Relaxed structures from a DFT study of S on O's site in HfO2 (P21/c)

They can include metastable forms and reference structures, such as a clean host or a free molecule. Learned potentials proposed many of the starting structures, and made any amorphous part.

A periodic cell (Hf24O47S, charge +1, atomic moments summing to 0.8 μB), relaxed in r2SCAN:
72
Lattice="5.9776 -5.1817 -5.2301 5.9776 5.1817 -5.2301 3.3847 0 10.4407" pbc="T T T"
O 8.49 0.877 -7.038
Hf 10.2 -0.207 -6.748
Hf 7.276 -2.777 -6.314
Hf 7.312 2.38 -6.337
O 9.002 -1.721 -6.047
O 10.738 1.318 -5.338
O 11.278 -1.284 -5.134
O 6.218 -1.249 -5.123
O 6.23 3.938 -5.146
O 8.001 -3.446 -4.361
O 7.988 1.789 -4.386
Hf 9.743 -2.382 -4.151
Hf 9.719 2.804 -4.123
Hf 11.988 0.192 -3.778
Hf 6.862 0.221 -3.715
O 8.594 -0.836 -3.466
O 5.389 -3.791 -2.742
O 10.393 1.303 -2.741
O 5.295 1.373 -2.736
O 10.905 -1.353 -2.54
O 5.739 -1.258 -2.528
O 5.821 3.861 -2.523
O 12.723 0.806 -1.861
O 7.561 0.782 -1.782
O 2.461 0.89 -1.804
Hf 9.331 -0.225 -1.564
Hf 14.455 -0.22 -1.596
Hf 4.168 -0.147 -1.541
Hf 6.269 -2.587 -1.057
Hf 6.473 2.369 -1.116
S 7.341 -4.785 -0.946
O 8.158 -1.812 -0.897
O 8.352 3.234 -0.946
O 3.038 -1.697 -0.8
O 10.02 1.214 -0.125
O 4.872 1.277 -0.127
O 10.467 -1.27 0.078
O 5.308 -1.192 0.105
O 12.323 1.703 0.776
O 7.174 1.775 0.803
O 7.066 -3.26 0.912
Hf 8.937 2.775 1.044
Hf 8.909 -2.362 1.059
Hf 0.854 0.174 1.447
Hf 11.135 0.202 1.506
Hf 6.041 0.252 1.495
O 7.782 -0.793 1.725
O 7.757 4.316 1.722
O 12.875 -0.849 1.787
O 2.63 -0.774 1.853
O 9.529 -3.832 2.457
O 4.435 1.305 2.501
O 9.568 1.335 2.472
O 5.024 -1.407 2.666
O 10.046 -1.334 2.699
O 10.055 3.846 2.688
O 6.731 0.842 3.412
Hf 3.616 -0.3 3.708
Hf 8.472 -0.206 3.668
Hf 5.62 -2.883 4.103
Hf 5.593 2.397 4.121
O 7.327 -1.758 4.357
O 7.32 3.444 4.372
O 9.107 -3.938 5.066
O 4.053 1.237 5.102
O 9.118 1.259 5.075
O 4.577 -1.28 5.318
O 6.322 1.748 6.027
Hf 8.025 -2.357 6.276
Hf 8.033 2.804 6.279
Hf 5.144 0.23 6.737
O 6.851 -0.847 7.001

A periodic cell (Hf24O47S, charge +3, atomic moments summing to 0.8 μB), relaxed in r2SCAN:
72
Lattice="5.9776 -5.1817 -5.2301 5.9776 5.1817 -5.2301 3.3847 0 10.4407" pbc="T T T"
O 8.465 0.839 -7.028
Hf 10.136 -0.284 -6.746
Hf 7.267 -2.8 -6.295
Hf 7.294 2.34 -6.33
O 9.013 -1.793 -6.002
O 10.682 1.236 -5.283
O 6.237 -1.296 -5.074
O 11.354 -1.257 -5.146
O 6.18 3.881 -5.148
O 7.952 1.785 -4.36
O 8.036 -3.527 -4.316
Hf 9.843 -2.396 -4.157
Hf 9.637 2.827 -4.073
Hf 6.842 0.206 -3.696
Hf 11.988 0.184 -3.729
O 8.628 -0.785 -3.489
O 5.286 1.329 -2.72
O 10.412 1.323 -2.722
O 5.382 -3.923 -2.643
O 10.912 -1.354 -2.523
O 5.714 -1.327 -2.467
O 5.803 3.845 -2.518
S 8.212 -2.927 -2.219
O 12.76 0.896 -1.897
O 7.618 0.829 -1.779
O 2.45 0.861 -1.772
Hf 14.424 -0.25 -1.571
Hf 9.409 -0.104 -1.582
Hf 4.16 -0.163 -1.513
Hf 6.467 2.377 -1.104
Hf 6.057 -2.748 -0.969
O 8.095 -1.825 -0.967
O 8.164 3.547 -0.805
O 3.017 -1.715 -0.749
O 4.898 1.273 -0.127
O 10.02 1.269 -0.131
O 10.358 -1.282 0.076
O 5.28 -1.25 0.163
O 7.188 -3.579 0.577
O 7.225 1.713 0.766
O 12.339 1.657 0.796
Hf 8.926 -2.464 1.108
Hf 8.918 2.798 1.083
Hf 0.754 0.082 1.421
Hf 6.092 0.22 1.496
Hf 11.111 0.179 1.507
O 7.731 -0.976 1.751
O 12.821 -0.924 1.816
O 7.712 4.277 1.801
O 2.536 -0.775 1.948
O 9.529 -3.873 2.48
O 4.585 1.248 2.461
O 9.557 1.294 2.467
O 4.941 -1.39 2.741
O 10.049 -1.382 2.72
O 10.028 3.819 2.715
O 6.815 0.845 3.391
Hf 3.555 -0.311 3.731
Hf 8.496 -0.241 3.689
Hf 5.612 2.345 4.104
Hf 5.643 -2.838 4.154
O 7.322 -1.731 4.447
O 7.261 3.462 4.421
O 9.109 -3.961 5.108
O 3.984 1.235 5.069
O 9.111 1.217 5.091
O 4.546 -1.279 5.344
O 6.285 1.691 6.009
Hf 8.023 -2.379 6.321
Hf 7.993 2.748 6.296
Hf 5.146 0.183 6.767
O 6.833 -0.893 7.055

A periodic cell (Hf24O47S, charge +6), relaxed in r2SCAN:
72
Lattice="5.9776 -5.1817 -5.2301 5.9776 5.1817 -5.2301 3.3847 0 10.4407" pbc="T T T"
O 8.46 0.866 -7.063
Hf 10.141 -0.222 -6.821
Hf 7.285 2.346 -6.309
O 9 -1.771 -6.025
O 10.676 1.284 -5.281
O 11.432 -1.16 -5.247
O 6.144 3.849 -5.154
O 6.274 -1.289 -5.113
Hf 9.973 -2.13 -4.306
O 7.9 1.821 -4.309
Hf 9.617 2.821 -4.081
O 7.977 -3.273 -3.711
Hf 6.866 0.164 -3.689
Hf 12.069 0.25 -3.725
O 8.731 -0.69 -3.567
O 5.29 1.297 -2.669
O 10.452 1.369 -2.695
O 5.481 -3.95 -2.6
O 11.02 -1.294 -2.595
O 5.794 3.791 -2.552
O 5.731 -1.354 -2.491
S 8.478 -3.444 -2.289
O 12.834 0.951 -1.926
O 7.588 0.681 -1.706
O 2.431 0.871 -1.703
Hf 14.455 -0.239 -1.555
Hf 9.448 -0.084 -1.65
O 8.237 -2.183 -1.491
Hf 4.134 -0.159 -1.507
Hf 6.462 2.294 -1.103
Hf 6.034 -2.719 -0.966
O 8.178 3.387 -0.826
O 3.004 -1.726 -0.743
O 10.055 1.234 -0.114
O 10.273 -1.326 0.002
O 4.829 1.301 -0.009
O 5.267 -1.239 0.13
O 7.219 -3.486 0.512
O 12.414 1.624 0.769
O 7.164 1.727 0.804
Hf 8.943 -2.506 1.109
Hf 8.893 2.745 1.127
Hf 0.743 -0.044 1.454
Hf 6.11 0.154 1.477
Hf 11.11 0.205 1.495
O 7.719 -0.944 1.643
O 12.807 -0.923 1.803
O 7.776 4.332 1.767
O 2.568 -0.729 1.928
O 9.543 -3.844 2.505
O 9.519 1.29 2.489
O 4.931 -1.318 2.742
O 9.985 -1.339 2.674
O 4.035 1.594 2.656
O 10.029 3.82 2.742
O 6.584 0.844 3.345
Hf 8.437 -0.181 3.684
Hf 3.514 -0.464 3.875
Hf 10.608 -2.722 4.033
Hf 5.677 -2.845 4.172
Hf 5.614 2.435 4.213
O 7.34 -1.7 4.444
O 7.256 3.481 4.433
O 9.287 -3.946 5.149
O 3.961 1.146 5.136
O 9.054 1.202 5.105
O 4.555 -1.362 5.394
O 6.247 1.72 6.053
Hf 8.064 -2.364 6.307
Hf 7.997 2.709 6.327
Hf 5.144 0.145 6.8
O 6.847 -0.886 7.063

A periodic cell (Hf24O47S, charge +5, atomic moments summing to 0.8 μB), relaxed in r2SCAN:
72
Lattice="5.9776 -5.1817 -5.2301 5.9776 5.1817 -5.2301 3.3847 0 10.4407" pbc="T T T"
O 8.506 0.877 -7.053
Hf 10.165 -0.255 -6.767
Hf 7.26 -2.736 -6.334
Hf 7.29 2.336 -6.341
O 9.022 -1.728 -5.908
O 10.701 1.249 -5.268
O 11.442 -1.238 -5.196
O 6.167 3.862 -5.16
O 6.242 -1.272 -5.081
O 7.992 1.668 -4.396
Hf 10.085 -2.435 -4.286
O 8.015 -3.37 -4.087
Hf 9.627 2.805 -4.068
Hf 12.025 0.219 -3.722
Hf 6.714 0.26 -3.715
O 8.413 -1.221 -3.275
O 5.271 1.324 -2.739
O 10.399 1.309 -2.717
O 5.458 -3.94 -2.612
S 8.038 -2.583 -2.56
O 10.871 -1.31 -2.588
O 5.705 -1.322 -2.469
O 5.815 3.82 -2.547
O 7.676 0.844 -1.881
O 12.797 0.949 -1.935
O 2.458 0.907 -1.726
Hf 14.441 -0.231 -1.575
Hf 4.122 -0.194 -1.513
Hf 9.45 -0.076 -1.482
Hf 6.559 2.365 -1.154
O 8.151 -1.737 -0.992
Hf 6.084 -2.731 -0.936
O 8.201 3.536 -0.816
O 2.987 -1.706 -0.719
O 4.943 1.263 -0.159
O 10.047 1.282 -0.101
O 10.41 -1.271 0.079
O 5.264 -1.262 0.167
O 7.238 -3.605 0.5
O 7.236 1.695 0.737
O 12.39 1.63 0.769
Hf 8.936 -2.455 1.049
Hf 8.922 2.81 1.096
Hf 0.755 0.014 1.431
Hf 6.105 0.198 1.506
Hf 11.133 0.197 1.525
O 7.723 -0.984 1.747
O 7.71 4.27 1.814
O 12.815 -0.937 1.853
O 2.54 -0.757 1.944
O 9.542 -3.845 2.461
O 4.512 1.298 2.457
O 9.564 1.306 2.477
O 4.953 -1.38 2.737
O 10.047 -1.355 2.711
O 10.031 3.837 2.716
O 6.783 0.857 3.369
Hf 3.581 -0.309 3.74
Hf 8.479 -0.225 3.672
Hf 5.594 2.371 4.098
Hf 5.669 -2.823 4.157
O 7.23 3.508 4.424
O 7.331 -1.71 4.465
O 3.981 1.245 5.041
O 9.203 -3.942 5.116
O 9.08 1.232 5.089
O 4.559 -1.273 5.346
O 6.27 1.692 5.989
Hf 8.029 -2.38 6.317
Hf 7.955 2.762 6.274
Hf 5.136 0.194 6.766
O 6.822 -0.897 7.074

A periodic cell (Hf24O47S, charge +3, atomic moments summing to 0.8 μB), relaxed in r2SCAN:
72
Lattice="5.9776 -5.1817 -5.2301 5.9776 5.1817 -5.2301 3.3847 0 10.4407" pbc="T T T"
O 8.465 0.841 -7.027
Hf 10.138 -0.27 -6.746
Hf 7.264 -2.774 -6.314
Hf 7.299 2.349 -6.335
O 9.021 -1.796 -5.998
O 10.695 1.252 -5.287
O 11.365 -1.24 -5.152
O 6.181 3.884 -5.152
O 6.246 -1.289 -5.084
O 7.957 1.797 -4.367
O 8.024 -3.482 -4.219
Hf 9.882 -2.372 -4.154
Hf 9.652 2.827 -4.085
Hf 6.853 0.214 -3.703
Hf 11.996 0.204 -3.732
O 8.647 -0.766 -3.502
O 5.29 1.337 -2.724
O 10.42 1.33 -2.723
O 5.377 -3.915 -2.645
O 5.717 -1.315 -2.48
O 10.927 -1.343 -2.529
O 5.807 3.852 -2.519
S 8.197 -2.946 -2.307
O 12.773 0.911 -1.902
O 7.622 0.84 -1.789
O 2.443 0.865 -1.75
Hf 14.432 -0.241 -1.576
Hf 9.403 -0.115 -1.583
Hf 4.163 -0.156 -1.517
Hf 6.477 2.382 -1.112
Hf 6.083 -2.73 -0.984
O 8.1 -1.818 -0.968
O 3.026 -1.714 -0.761
O 8.17 3.557 -0.816
O 4.9 1.286 -0.132
O 10.023 1.272 -0.137
O 10.374 -1.276 0.069
O 5.29 -1.237 0.151
O 7.201 -3.579 0.566
O 7.231 1.723 0.759
O 12.345 1.665 0.791
Hf 8.924 -2.456 1.076
Hf 8.923 2.808 1.075
Hf 0.748 0.07 1.431
Hf 6.102 0.224 1.489
Hf 11.115 0.187 1.5
O 7.741 -0.969 1.749
O 12.828 -0.914 1.816
O 7.717 4.284 1.798
O 2.543 -0.766 1.927
O 9.534 -3.859 2.468
O 4.606 1.263 2.451
O 9.563 1.304 2.461
O 4.947 -1.378 2.731
O 10.059 -1.373 2.712
O 10.033 3.83 2.71
O 6.823 0.853 3.389
Hf 3.557 -0.296 3.716
Hf 8.498 -0.232 3.682
Hf 5.641 -2.831 4.147
Hf 5.616 2.352 4.101
O 7.327 -1.724 4.444
O 7.266 3.472 4.418
O 9.138 -3.954 5.106
O 3.995 1.238 5.058
O 9.116 1.223 5.088
O 4.548 -1.27 5.336
O 6.288 1.7 6.012
Hf 8.026 -2.368 6.316
Hf 7.994 2.752 6.292
Hf 5.144 0.191 6.762
O 6.834 -0.88 7.051

A periodic cell (Hf24O47S, charge +3, atomic moments summing to 0.8 μB), relaxed in r2SCAN:
72
Lattice="5.9776 -5.1817 -5.2301 5.9776 5.1817 -5.2301 3.3847 0 10.4407" pbc="T T T"
O 8.525 0.913 -7.049
Hf 10.182 -0.231 -6.733
Hf 7.271 -2.788 -6.319
Hf 7.306 2.377 -6.334
O 8.976 -1.723 -6.033
O 10.817 1.299 -5.304
O 6.225 3.92 -5.162
O 6.218 -1.255 -5.116
O 11.222 -1.331 -5.107
O 7.992 -3.482 -4.368
O 8.002 1.78 -4.4
Hf 9.686 -2.391 -4.14
Hf 9.712 2.807 -4.13
Hf 11.846 0.118 -3.672
Hf 6.854 0.239 -3.723
O 8.57 -0.835 -3.437
O 5.54 -3.834 -2.672
O 10.36 1.319 -2.719
O 5.271 1.361 -2.734
O 5.74 -1.267 -2.52
O 10.867 -1.337 -2.507
O 5.827 3.875 -2.499
O 12.739 0.885 -1.919
O 2.46 0.887 -1.818
O 7.587 0.888 -1.802
Hf 14.449 -0.2 -1.596
Hf 4.147 -0.17 -1.546
Hf 9.289 -0.199 -1.539
Hf 6.288 -2.594 -1.082
Hf 6.348 2.34 -1.111
O 8.155 -1.829 -0.903
O 3.022 -1.677 -0.758
O 8.094 3.596 -0.844
S 7.509 -4.997 -0.451
O 4.853 1.238 -0.121
O 9.983 1.281 -0.127
O 5.355 -1.25 0.095
O 10.471 -1.231 0.086
O 7.297 -3.583 0.654
O 7.222 1.728 0.739
O 12.347 1.683 0.762
Hf 9.01 -2.343 1.053
Hf 8.951 2.77 1.096
Hf 0.843 0.13 1.4
Hf 6.085 0.245 1.467
Hf 11.156 0.22 1.515
O 7.747 -0.914 1.737
O 12.875 -0.857 1.815
O 7.674 4.244 1.795
O 2.616 -0.762 1.927
O 9.538 -3.838 2.436
O 4.468 1.32 2.476
O 9.571 1.326 2.476
O 5.03 -1.398 2.664
O 10.057 -1.327 2.704
O 10.029 3.849 2.68
O 6.762 0.864 3.367
Hf 3.707 -0.222 3.643
Hf 8.479 -0.221 3.68
Hf 5.623 -2.861 4.125
Hf 5.641 2.411 4.115
O 7.308 -1.72 4.41
O 7.304 3.502 4.408
O 9.091 -3.94 5.072
O 4.111 1.277 5.07
O 9.121 1.258 5.074
O 4.516 -1.269 5.295
O 6.346 1.734 6.009
Hf 8.046 -2.361 6.278
Hf 8.03 2.807 6.289
Hf 5.163 0.229 6.728
O 6.834 -0.889 7.021

A periodic cell (Hf24O47S, charge +2), relaxed in r2SCAN:
72
Lattice="5.9776 -5.1817 -5.2301 5.9776 5.1817 -5.2301 3.3847 0 10.4407" pbc="T T T"
O 8.465 0.852 -7.01
Hf 10.137 -0.272 -6.724
Hf 7.271 -2.824 -6.289
Hf 7.297 2.355 -6.317
O 8.995 -1.773 -5.997
O 10.694 1.246 -5.281
O 6.236 -1.296 -5.058
O 11.325 -1.264 -5.12
O 6.181 3.897 -5.138
O 8.065 -3.626 -4.456
O 7.95 1.814 -4.348
Hf 9.752 -2.399 -4.119
Hf 9.648 2.848 -4.061
Hf 6.863 0.21 -3.683
Hf 11.962 0.188 -3.714
O 8.652 -0.73 -3.494
O 5.293 1.349 -2.71
O 10.399 1.341 -2.703
O 5.361 -3.904 -2.647
O 5.71 -1.303 -2.455
O 10.892 -1.348 -2.491
O 5.802 3.863 -2.495
S 8.203 -3.075 -2.127
O 12.735 0.888 -1.865
O 7.602 0.821 -1.753
O 2.473 0.886 -1.824
Hf 14.413 -0.239 -1.564
Hf 9.389 -0.128 -1.569
Hf 4.165 -0.151 -1.507
Hf 6.45 2.387 -1.084
Hf 6.084 -2.73 -0.978
O 8.152 -1.889 -0.877
O 8.147 3.569 -0.789
O 3.02 -1.697 -0.745
O 4.895 1.279 -0.123
O 10.005 1.272 -0.123
O 10.386 -1.27 0.107
O 5.291 -1.235 0.172
O 7.163 -3.557 0.656
O 7.229 1.723 0.776
O 12.321 1.677 0.808
Hf 8.918 -2.451 1.13
Hf 8.917 2.81 1.094
Hf 0.76 0.111 1.423
Hf 6.085 0.237 1.507
Hf 11.109 0.189 1.518
O 7.738 -0.95 1.77
O 12.826 -0.909 1.827
O 7.699 4.282 1.813
O 2.531 -0.784 1.949
O 9.524 -3.875 2.499
O 4.612 1.281 2.466
O 9.56 1.307 2.478
O 10.049 -1.37 2.736
O 10.025 3.831 2.724
O 4.929 -1.359 2.752
O 6.825 0.86 3.407
Hf 3.513 -0.262 3.739
Hf 8.497 -0.234 3.703
Hf 5.612 2.355 4.118
Hf 5.617 -2.823 4.159
O 7.316 -1.725 4.449
O 7.267 3.467 4.433
O 9.078 -3.953 5.114
O 4.03 1.235 5.125
O 9.122 1.226 5.101
O 4.528 -1.276 5.351
O 6.316 1.694 6.015
Hf 8.02 -2.371 6.33
Hf 8.004 2.762 6.311
Hf 5.147 0.197 6.76
O 6.832 -0.89 7.053

A periodic cell (Hf24O47S, charge +1, atomic moments summing to 0.8 μB), relaxed in r2SCAN:
72
Lattice="5.9776 -5.1817 -5.2301 5.9776 5.1817 -5.2301 3.3847 0 10.4407" pbc="T T T"
O 8.482 0.86 -7.047
Hf 10.161 -0.249 -6.736
Hf 7.272 -2.816 -6.335
Hf 7.301 2.347 -6.339
O 8.993 -1.743 -6.006
O 10.757 1.259 -5.318
O 6.232 -1.306 -5.074
O 11.315 -1.264 -5.112
O 6.197 3.887 -5.144
O 8.113 -3.655 -4.555
O 8.006 1.731 -4.44
Hf 9.755 -2.409 -4.125
Hf 9.685 2.794 -4.1
Hf 6.861 0.219 -3.702
Hf 11.959 0.19 -3.716
O 8.588 -0.839 -3.445
O 5.356 -3.877 -2.675
O 10.409 1.317 -2.73
O 5.287 1.354 -2.737
O 10.869 -1.357 -2.493
O 5.718 -1.284 -2.47
O 5.81 3.876 -2.498
S 8.155 -3.443 -2.18
O 2.48 0.903 -1.865
O 7.64 0.945 -1.864
O 12.747 0.874 -1.869
Hf 14.429 -0.24 -1.573
Hf 4.157 -0.158 -1.522
Hf 9.308 -0.21 -1.533
Hf 6.445 2.387 -1.104
Hf 6.197 -2.662 -0.979
O 3.014 -1.7 -0.783
O 8.136 3.571 -0.776
O 7.977 -1.496 -0.636
O 4.905 1.278 -0.157
O 10.001 1.237 -0.131
O 10.43 -1.306 0.099
O 5.264 -1.228 0.171
O 7.187 -3.56 0.671
O 7.25 1.679 0.741
O 12.321 1.661 0.795
Hf 8.882 -2.389 1.071
Hf 8.916 2.8 1.082
Hf 0.793 0.123 1.432
Hf 6.103 0.213 1.496
Hf 11.112 0.178 1.507
O 12.836 -0.909 1.816
O 7.689 4.254 1.818
O 7.705 -0.985 1.904
O 2.543 -0.897 1.902
O 4.647 1.276 2.428
O 9.521 -3.865 2.469
O 9.561 1.308 2.473
O 4.952 -1.389 2.736
O 10.054 -1.351 2.719
O 10.028 3.836 2.706
O 6.833 0.867 3.409
Hf 3.51 -0.324 3.702
Hf 8.485 -0.253 3.723
Hf 5.608 -2.859 4.144
Hf 5.606 2.349 4.102
O 7.276 3.466 4.418
O 7.3 -1.74 4.466
O 9.101 -3.955 5.101
O 4.04 1.21 5.084
O 9.123 1.231 5.096
O 4.529 -1.307 5.343
O 6.322 1.692 5.997
Hf 8.014 -2.38 6.331
Hf 8.005 2.771 6.292
Hf 5.134 0.207 6.729
O 6.827 -0.891 7.036

A periodic cell (Hf48O95S), relaxed in r2SCAN:
144
Lattice="-4.249 10.3634 -5.2171 -4.249 -10.3634 -5.2171 -6.8419 0 10.4537" pbc="T T T"
Hf -7.605 0.163 -8.949
O -8.721 -1.414 -7.764
O -6.884 -4.39 -7.003
Hf -10.216 -0.197 -6.748
S -7.105 0.514 -6.496
Hf -7.989 -2.823 -6.32
Hf -8.189 2.599 -6.204
O -6.119 -1.957 -6.112
O -6.354 3.462 -6.009
O -4.487 -9.128 -5.341
O -4.444 -3.979 -5.313
O -4.437 1.226 -5.316
O -9.689 1.314 -5.302
O -4.487 6.428 -5.338
O -9.124 -1.256 -5.115
O -7.3 -3.432 -4.394
O -7.447 1.971 -4.181
Hf -5.592 -7.553 -4.133
Hf -10.677 -2.354 -4.139
Hf -5.562 -2.396 -4.148
Hf -5.609 2.816 -4.105
Hf -5.576 7.972 -4.133
Hf -8.485 -4.955 -3.706
Hf -3.347 -4.972 -3.685
Hf -3.334 0.222 -3.681
Hf -8.441 0.251 -3.734
Hf -8.462 5.438 -3.658
Hf -3.353 5.373 -3.698
O -6.711 -0.826 -3.485
O -6.764 -6.03 -3.423
O -11.859 -0.863 -3.403
O -6.706 4.409 -3.431
O -4.935 -8.988 -2.749
O -10.049 -3.839 -2.727
O -4.924 -3.834 -2.723
O -10.049 1.331 -2.699
O -4.928 1.332 -2.725
O -4.906 6.491 -2.728
O -4.481 -6.45 -2.479
O -9.539 -1.326 -2.509
O -4.428 -1.331 -2.502
O -9.546 3.848 -2.47
O -4.443 3.826 -2.499
O -7.758 -4.297 -1.808
O -2.612 -4.317 -1.792
O -7.748 0.809 -1.775
O -12.838 0.856 -1.768
O -2.608 0.86 -1.801
O -7.723 6.058 -1.775
Hf -6.067 -5.339 -1.522
Hf -11.106 -0.218 -1.519
Hf -6.006 -0.218 -1.533
Hf -5.993 4.978 -1.525
Hf -8.914 -2.784 -1.086
Hf -3.787 -2.794 -1.089
Hf -8.882 2.358 -1.092
Hf -3.788 2.367 -1.088
Hf -8.89 7.573 -1.065
O -7.188 -6.888 -0.795
O -12.283 -1.743 -0.798
O -7.17 -1.74 -0.826
O -2.058 -1.728 -0.812
O -7.165 3.444 -0.83
O -2.056 3.432 -0.82
O -7.178 8.665 -0.807
O -10.466 -3.926 -0.11
O -5.363 -3.893 -0.117
O -10.459 1.254 -0.095
O -5.357 1.252 -0.121
O -10.454 6.43 -0.099
O -5.336 6.444 -0.123
O -9.974 -6.435 0.125
O -9.974 -1.254 0.106
O -4.868 -1.247 0.111
O -9.976 3.914 0.137
O -4.865 3.929 0.111
O -4.942 -6.354 0.162
O -8.183 -8.625 0.834
O -13.274 -3.463 0.837
O -8.156 -3.458 0.813
O -3.068 -3.425 0.82
O -8.144 1.729 0.811
O -3.058 1.731 0.806
O -8.151 6.91 0.82
O -13.276 1.703 0.88
Hf -6.469 -7.567 1.129
Hf -11.548 -2.392 1.089
Hf -6.433 -2.374 1.081
Hf -11.545 2.787 1.113
Hf -6.424 2.806 1.081
Hf -9.325 -4.97 1.531
Hf -9.298 0.215 1.509
Hf -4.21 0.213 1.531
Hf -9.319 5.393 1.532
O -7.62 -6.052 1.835
O -7.585 -0.853 1.79
O -2.486 -0.851 1.795
O -12.663 -0.849 1.819
O -12.728 4.293 1.835
O -7.6 4.311 1.8
O -10.898 -3.88 2.512
O -5.788 -3.838 2.51
O -10.884 1.289 2.525
O -5.78 1.339 2.497
O -10.892 6.499 2.51
O -10.404 -6.536 2.749
O -10.301 -1.414 2.696
O -5.293 -1.333 2.73
O -10.415 3.822 2.742
O -5.294 3.849 2.725
O -10.405 9.013 2.739
O -8.571 -4.345 3.431
O -8.587 0.849 3.428
O -3.463 0.872 3.423
O -8.586 6.029 3.432
Hf -11.975 -5.421 3.711
Hf -6.851 -5.417 3.722
Hf -11.739 -0.33 3.737
Hf -6.86 -0.222 3.702
Hf -11.981 4.955 3.714
Hf -6.858 4.962 3.698
Hf -4.641 2.37 4.134
Hf -9.753 7.539 4.144
Hf -9.764 -8.001 4.165
Hf -9.716 -2.87 4.156
Hf -9.744 2.371 4.162
O -8.041 -6.922 4.45
O -8.014 -1.749 4.416
O -8.029 3.452 4.419
O -6.213 1.25 5.106
O -5.724 -1.256 5.349
O -10.859 3.913 5.343
O -10.833 9.088 5.338
O -10.842 -6.469 5.37
O -10.76 -1.289 5.355
O -8.987 -3.486 6.049
O -8.993 1.722 6.049
Hf -7.285 -2.382 6.319
Hf -7.281 2.801 6.317
Hf -5.08 0.211 6.759
O -8.46 -0.873 7.032
O -8.462 4.305 7.026
O -6.642 1.324 7.726
Hf -7.727 -0.226 8.922

A periodic cell (Hf48O95S, charge +2), relaxed in r2SCAN:
144
Lattice="-4.249 10.3634 -5.2171 -4.249 -10.3634 -5.2171 -6.8419 0 10.4537" pbc="T T T"
Hf -7.659 0.15 -9.011
O -9.001 1.381 -7.915
O -8.629 -1.285 -7.67
O -6.879 -4.357 -7.007
Hf -10.262 -0.224 -6.694
Hf -8.018 -2.834 -6.297
Hf -8.209 2.61 -6.301
O -6.2 -1.86 -6.102
O -6.329 3.396 -6.075
S -7.062 0.473 -5.727
O -4.501 -9.127 -5.34
O -4.466 -3.95 -5.319
O -9.655 1.305 -5.28
O -4.4 1.262 -5.326
O -4.489 6.437 -5.336
O -9.211 -1.33 -5.065
O -7.198 1.664 -4.505
O -7.3 -3.462 -4.415
O -7.298 6.9 -4.403
Hf -5.593 -7.535 -4.144
Hf -10.744 -2.407 -4.112
Hf -5.578 -2.399 -4.134
Hf -5.457 2.87 -4.124
Hf -5.598 7.97 -4.131
Hf -8.501 -4.962 -3.702
Hf -3.353 -4.952 -3.698
Hf -3.321 0.228 -3.674
Hf -8.473 5.415 -3.664
Hf -3.33 5.418 -3.685
Hf -8.559 0.1 -3.636
O -6.782 -6.04 -3.417
O -11.882 -0.886 -3.369
O -6.789 -0.934 -3.372
O -6.764 4.253 -3.43
O -10.059 -3.841 -2.705
O -4.934 -3.823 -2.718
O -10.063 1.32 -2.689
O -4.919 1.36 -2.739
O -4.919 6.537 -2.718
O -4.503 -6.432 -2.511
O -9.569 -1.329 -2.459
O -4.442 -1.314 -2.496
O -9.553 3.837 -2.482
O -4.423 3.863 -2.5
O -7.707 0.906 -1.86
O -7.76 -4.277 -1.808
O -2.628 -4.324 -1.794
O -12.86 0.865 -1.757
O -2.611 0.867 -1.8
O -7.714 6.05 -1.81
Hf -6.084 -5.331 -1.526
Hf -11.152 -0.205 -1.48
Hf -6.011 -0.219 -1.52
Hf -6.01 4.955 -1.515
Hf -3.798 -2.797 -1.085
Hf -8.898 2.373 -1.075
Hf -3.786 2.37 -1.075
Hf -8.917 7.546 -1.079
Hf -8.922 -2.792 -1.041
O -7.18 -6.887 -0.786
O -7.206 -1.69 -0.77
O -2.073 -1.729 -0.801
O -2.062 3.45 -0.803
O -7.186 3.471 -0.79
O -7.215 8.652 -0.798
O -12.333 -1.69 -0.727
O -10.495 -3.899 -0.08
O -5.365 -3.917 -0.106
O -10.466 1.259 -0.084
O -5.342 1.25 -0.112
O -10.479 6.423 -0.101
O -5.366 6.408 -0.11
O -9.968 -6.423 0.129
O -4.889 -6.414 0.137
O -4.864 -1.26 0.123
O -10.005 -1.247 0.142
O -9.987 3.91 0.134
O -4.867 3.91 0.113
O -8.176 -8.643 0.831
O -8.156 -3.465 0.821
O -8.132 1.705 0.796
O -3.024 1.709 0.808
O -8.18 6.873 0.8
O -13.287 -3.417 0.858
O -13.301 1.711 0.915
Hf -6.482 -7.569 1.126
Hf -11.57 -2.359 1.13
Hf -6.437 -2.37 1.099
Hf -11.561 2.789 1.114
Hf -6.429 2.808 1.096
Hf -9.338 -4.963 1.542
Hf -9.291 0.22 1.517
Hf -4.208 0.212 1.536
Hf -9.338 5.371 1.538
O -7.628 -6.054 1.834
O -7.596 -0.865 1.82
O -2.456 -0.853 1.829
O -12.732 4.316 1.814
O -7.617 4.298 1.827
O -12.738 -0.767 1.952
O -10.906 -3.856 2.522
O -5.79 -3.853 2.51
O -10.893 1.294 2.531
O -5.766 1.333 2.503
O -10.904 6.492 2.511
O -10.328 -1.392 2.723
O -5.29 -1.336 2.733
O -10.425 3.822 2.74
O -5.3 3.854 2.733
O -10.415 9.009 2.746
O -10.412 -6.527 2.752
O -8.585 -4.347 3.441
O -8.581 0.859 3.428
O -3.441 0.894 3.418
O -8.587 6.053 3.435
Hf -11.978 -5.402 3.712
Hf -6.868 -5.423 3.721
Hf -6.855 -0.224 3.713
Hf -11.995 4.968 3.69
Hf -6.861 4.975 3.71
Hf -11.712 -0.292 3.754
Hf -9.707 2.384 4.144
Hf -4.649 2.379 4.141
Hf -9.765 7.535 4.143
Hf -9.776 -7.984 4.165
Hf -9.715 -2.863 4.162
O -8.05 -6.933 4.449
O -8.024 -1.738 4.426
O -8.022 3.467 4.432
O -6.213 1.256 5.112
O -10.841 3.943 5.341
O -10.862 9.096 5.341
O -10.85 -6.453 5.364
O -10.789 -1.273 5.363
O -5.726 -1.261 5.351
O -9.003 -3.467 6.052
O -8.993 1.739 6.055
Hf -7.284 -2.385 6.319
Hf -7.28 2.811 6.327
Hf -5.094 0.209 6.764
O -8.465 -0.873 7.034
O -8.463 4.327 7.029
O -6.651 1.328 7.731
Hf -7.744 -0.227 8.909
